Relaxed structures: ZrO2

In ZrO2, a fraction x of the Zr atoms was replaced by Hf. Every composition used one cell of 12 atoms with 4 of these sites, and the atoms and the lattice relaxed.

ZrO2 (P42/nmc), relaxed in PBE (VASP):
{"group": "P4_2/nmc", "origin": 2, "cell": {"a": 3.623, "c": 5.28}, "sites": [["O", "4d", 0.25, 0.25, 0.0565], ["Zr", "2b", 0.25, 0.75, 0.75]]}

ZrO2 (P42/nmc), relaxed in RPBE (SIESTA):
{"group": "P4_2/nmc", "origin": 2, "cell": {"a": 3.649, "c": 5.358}, "sites": [["O", "4d", 0.25, 0.25, 0.0616], ["Zr", "2b", 0.25, 0.75, 0.75]]}

HfZrO4 (I41/a), relaxed in RPBE (SIESTA):
{"group": "I4_1/a", "origin": 2, "cell": {"a": 5.143, "c": 10.683}, "sites": [["Hf", "4a", 0, 0.25, 0.125], ["O", "16f", 0.2487, 0.0012, 0.2193], ["Zr", "4b", 0, 0.25, 0.625]]}
